Relaxed structures: Ga5NP3As

Films of Ga5NP3As with (11-20) faces were cut to different thicknesses. Each has the bulk's composition, and bare surfaces. Indices refer to the conventional cell of the ordered crystal (R3m). The in-plane lattice was held at the bulk's, and all atoms relaxed.

Ga5NP3As (R3m), relaxed in r2SCAN+D3(BJ):
{"group": "R3m", "cell": {"a": 3.752, "c": 45.926}, "sites": [["As", "3a", 0, 0, 0.7459], ["Ga", "3a", 0, 0, 0.0051], ["Ga", "3a", 0, 0, 0.2007], ["Ga", "3a", 0, 0, 0.3916], ["Ga", "3a", 0, 0, 0.603], ["Ga", "3a", 0, 0, 0.7985], ["N", "3a", 0, 0, 0.3494], ["P", "3a", 0, 0, 0.1498], ["P", "3a", 0, 0, 0.552], ["P", "3a", 0, 0, 0.954]]}

The (11-20) surface of Ga5NP3As (R3m), 3.8 Å film, relaxed in r2SCAN:
20
Lattice="15.524 -0.0058 0 -0.9127 6.464 0 0 0 14.8794" pbc="T T F"
As 3.753 1.118 6.069
P 10.161 0.309 6.215
P 6.522 3.962 6.211
P 12.978 3.061 6.305
Ga 12.209 1.008 7.073
Ga 5.81 1.913 7.101
Ga 8.541 4.726 7.098
Ga -0.483 3.546 7.259
N 0.166 5.31 7.305
Ga 1.986 5.726 7.38
Ga 2.442 2.494 7.499
Ga -0.027 0.314 7.62
N 0.622 2.078 7.574
Ga 8.997 1.494 7.782
Ga 11.753 4.24 7.806
Ga 5.354 5.145 7.779
P 12.521 6.293 8.574
P 6.978 0.73 8.668
P 9.705 3.541 8.664
As 3.296 4.35 8.811

The (11-20) surface of Ga5NP3As (R3m), 3.8 Å film, relaxed in PBEsol:
20
Lattice="15.5222 0 0 -0.9102 6.4464 0 0 0 14.8794" pbc="T T F"
As 3.76 1.118 6.061
P 10.165 0.308 6.2
P 6.534 3.944 6.199
P 12.976 3.051 6.287
Ga 12.203 1.009 7.088
Ga 5.808 1.913 7.123
Ga 8.538 4.724 7.118
Ga -0.492 3.539 7.262
N 0.166 5.299 7.302
Ga 1.989 5.715 7.383
Ga 2.444 2.491 7.497
Ga -0.037 0.316 7.618
N 0.621 2.076 7.578
Ga 8.993 1.501 7.762
Ga 11.748 4.233 7.791
Ga 5.353 5.136 7.756
P 12.521 6.274 8.592
P 6.989 0.721 8.68
P 9.71 3.532 8.679
As 3.305 4.341 8.819

The (11-20) surface of Ga5NP3As (R3m), 3.8 Å film, relaxed in r2SCAN+D3(BJ):
20
Lattice="15.4615 -0.0045 0 -0.9085 6.4342 0 0 0 14.8794" pbc="T T F"
As 3.744 1.105 6.058
P 10.115 0.314 6.203
P 6.496 3.942 6.199
P 12.917 3.059 6.294
Ga 12.157 1.01 7.067
Ga 5.793 1.898 7.098
Ga 8.507 4.705 7.094
Ga -0.486 3.53 7.255
N 0.167 5.286 7.306
Ga 1.986 5.696 7.383
Ga 2.44 2.479 7.496
Ga -0.032 0.313 7.625
N 0.621 2.069 7.574
Ga 8.962 1.488 7.786
Ga 11.703 4.227 7.812
Ga 5.339 5.115 7.782
P 12.463 6.276 8.585
P 6.95 0.725 8.68
P 9.66 3.531 8.676
As 3.29 4.322 8.821

The (11-20) surface of Ga5NP3As (R3m), 5.6 Å film, relaxed in r2SCAN:
30
Lattice="15.524 -0.0058 0 -0.9127 6.464 0 0 0 16.7589" pbc="T T F"
As 3.359 1.612 6.113
P 10.077 0.395 6.235
P 13.012 3.006 6.244
P 6.398 4.194 6.219
Ga 5.684 2.044 6.746
Ga 12.291 0.871 6.758
Ga 8.601 4.675 6.757
Ga 1.876 5.844 6.764
N 0.103 5.281 6.878
Ga -0.348 3.432 7.012
P 6.898 0.838 8.379
Ga 9.276 1.16 8.379
N 0.507 2.188 8.379
Ga 2.482 2.324 8.379
P 9.796 3.466 8.379
Ga 12.158 3.767 8.379
As 3.243 4.642 8.379
Ga 5.661 4.955 8.379
P 12.537 6.099 8.379
Ga -0.654 6.353 8.379
Ga -0.348 3.432 9.747
N 0.103 5.281 9.88
Ga 12.291 0.871 10.001
Ga 5.684 2.044 10.013
Ga 8.601 4.675 10.002
Ga 1.876 5.844 9.994
P 10.077 0.395 10.524
P 13.012 3.006 10.515
P 6.398 4.194 10.54
As 3.359 1.612 10.646

The (11-20) surface of Ga5NP3As (R3m), 5.6 Å film, relaxed in PBEsol:
30
Lattice="15.5222 0 0 -0.9102 6.4464 0 0 0 16.7589" pbc="T T F"
As 3.355 1.624 6.11
P 10.066 0.408 6.229
P 13.006 3.009 6.237
P 6.402 4.192 6.213
Ga 12.281 0.875 6.773
Ga 5.681 2.045 6.762
Ga 8.605 4.667 6.772
Ga 1.88 5.834 6.776
N 0.1 5.273 6.874
Ga -0.354 3.423 7.02
P 6.903 0.829 8.379
Ga 9.282 1.145 8.379
N 0.504 2.157 8.379
Ga 2.484 2.3 8.379
P 9.808 3.45 8.379
Ga 12.171 3.745 8.379
As 3.256 4.62 8.379
Ga 5.683 4.924 8.379
P 12.539 6.079 8.379
Ga -0.648 6.36 8.379
Ga -0.354 3.423 9.739
N 0.1 5.273 9.884
Ga 12.281 0.875 9.986
Ga 5.681 2.045 9.997
Ga 8.605 4.667 9.987
Ga 1.88 5.834 9.983
P 10.066 0.408 10.53
P 13.006 3.009 10.522
P 6.402 4.192 10.546
As 3.355 1.624 10.649

The (11-20) surface of Ga5NP3As (R3m), 5.6 Å film, relaxed in r2SCAN+D3(BJ):
30
Lattice="15.4615 -0.0045 0 -0.9085 6.4342 0 0 0 16.7589" pbc="T T F"
As 3.343 1.611 6.109
P 10.03 0.4 6.232
P 12.957 2.998 6.241
P 6.371 4.177 6.216
Ga 5.663 2.031 6.743
Ga 12.24 0.867 6.756
Ga 8.569 4.652 6.755
Ga 1.873 5.817 6.762
N 0.101 5.259 6.88
Ga -0.347 3.413 7.012
P 6.869 0.833 8.379
Ga 9.239 1.152 8.379
N 0.505 2.167 8.379
Ga 2.478 2.309 8.379
P 9.758 3.451 8.379
Ga 12.113 3.748 8.379
As 3.234 4.621 8.379
Ga 5.646 4.925 8.379
P 12.486 6.074 8.379
Ga -0.649 6.338 8.379
Ga -0.347 3.413 9.747
N 0.101 5.259 9.879
Ga 12.24 0.867 10.003
Ga 5.663 2.031 10.016
Ga 8.569 4.652 10.004
Ga 1.873 5.817 9.997
P 10.03 0.4 10.527
P 12.957 2.998 10.518
P 6.371 4.177 10.543
As 3.343 1.611 10.65

The (11-20) surface of Ga5NP3As (R3m), 7.5 Å film, relaxed in r2SCAN:
40
Lattice="15.524 -0.0058 0 -0.9127 6.464 0 0 0 18.6383" pbc="T T F"
As 3.355 1.57 6.018
P 10.13 0.393 6.17
P 13.037 3.04 6.246
P 6.345 4.204 6.181
Ga 12.3 0.928 6.833
Ga 5.64 2.065 6.787
Ga 8.526 4.727 6.803
Ga 1.866 5.878 6.889
N 0.114 5.28 7.139
Ga -0.411 3.443 7.242
Ga 9.249 1.226 8.201
Ga 2.462 2.356 8.208
Ga 12.03 3.873 8.219
P 6.911 0.867 8.347
Ga 5.575 5.016 8.266
N 0.512 2.18 8.42
P 9.702 3.525 8.396
As 3.176 4.651 8.44
P 12.515 6.161 8.433
Ga -0.663 6.439 8.447
P 10.159 0.293 10.243
As 3.632 1.419 10.199
P 12.971 2.929 10.205
Ga -0.207 3.207 10.191
N 0.055 5.412 10.218
P 6.455 4.099 10.292
Ga 12.487 0.641 10.419
Ga 6.032 1.784 10.372
Ga 8.793 4.458 10.437
Ga 2.006 5.588 10.43
Ga 0.045 0.211 11.397
N 0.57 2.048 11.499
Ga 2.322 2.646 11.749
Ga 8.983 1.495 11.836
Ga 11.844 4.16 11.806
Ga 5.183 5.297 11.852
P 12.581 6.272 12.393
P 6.801 0.972 12.457
P 9.674 3.625 12.469
As 2.899 4.802 12.62

The (11-20) surface of Ga5NP3As (R3m), 7.5 Å film, relaxed in PBEsol:
40
Lattice="15.5222 0 0 -0.9102 6.4464 0 0 0 18.6383" pbc="T T F"
As 3.358 1.574 6.009
P 10.129 0.401 6.161
P 13.03 3.045 6.238
P 6.342 4.202 6.177
Ga 5.634 2.067 6.81
Ga 8.521 4.725 6.823
Ga 12.293 0.936 6.854
Ga 1.875 5.869 6.909
N 0.115 5.269 7.144
Ga -0.422 3.434 7.257
Ga 9.255 1.218 8.198
Ga 2.461 2.34 8.2
Ga 12.029 3.862 8.217
Ga 5.587 4.995 8.271
P 6.919 0.861 8.35
N 0.511 2.159 8.418
P 9.704 3.515 8.406
P 12.517 6.146 8.444
Ga -0.66 6.439 8.449
As 3.185 4.631 8.456
P 10.159 0.292 10.232
As 3.64 1.408 10.182
P 12.972 2.923 10.194
Ga -0.204 3.215 10.189
N 0.055 5.382 10.22
P 6.464 4.084 10.288
Ga 12.484 0.639 10.421
Ga 6.042 1.772 10.367
Ga 8.799 4.441 10.44
Ga 2.006 5.563 10.438
Ga 0.033 0.21 11.382
N 0.57 2.046 11.494
Ga 2.33 2.646 11.729
Ga 8.976 1.501 11.815
Ga 11.838 4.159 11.785
Ga 5.179 5.29 11.829
P 12.575 6.268 12.4
P 6.797 0.978 12.462
P 9.674 3.625 12.477
As 2.903 4.797 12.629

The (11-20) surface of Ga5NP3As (R3m), 7.5 Å film, relaxed in r2SCAN+D3(BJ):
40
Lattice="15.4615 -0.0045 0 -0.9085 6.4342 0 0 0 18.6383" pbc="T T F"
As 3.341 1.566 6.014
P 10.086 0.396 6.166
P 12.983 3.032 6.241
P 6.316 4.187 6.177
Ga 12.25 0.925 6.834
Ga 5.618 2.053 6.788
Ga 8.492 4.705 6.803
Ga 1.862 5.851 6.89
N 0.112 5.258 7.142
Ga -0.411 3.424 7.244
Ga 9.214 1.218 8.201
Ga 2.456 2.341 8.206
Ga 11.982 3.856 8.217
P 6.884 0.862 8.35
Ga 5.558 4.988 8.267
N 0.509 2.164 8.422
P 9.662 3.51 8.4
As 3.166 4.629 8.444
P 12.463 6.136 8.438
Ga -0.661 6.421 8.447
P 10.116 0.293 10.239
As 3.62 1.411 10.194
P 12.917 2.919 10.2
Ga -0.206 3.204 10.192
N 0.055 5.381 10.217
P 6.43 4.079 10.289
Ga 12.436 0.638 10.421
Ga 6.012 1.771 10.372
Ga 8.76 4.435 10.438
Ga 2.002 5.558 10.432
Ga 0.043 0.207 11.395
N 0.566 2.041 11.497
Ga 2.317 2.634 11.748
Ga 8.946 1.488 11.835
Ga 11.796 4.142 11.804
Ga 5.164 5.27 11.851
P 12.528 6.249 12.397
P 6.77 0.97 12.461
P 9.632 3.613 12.473
As 2.887 4.783 12.625
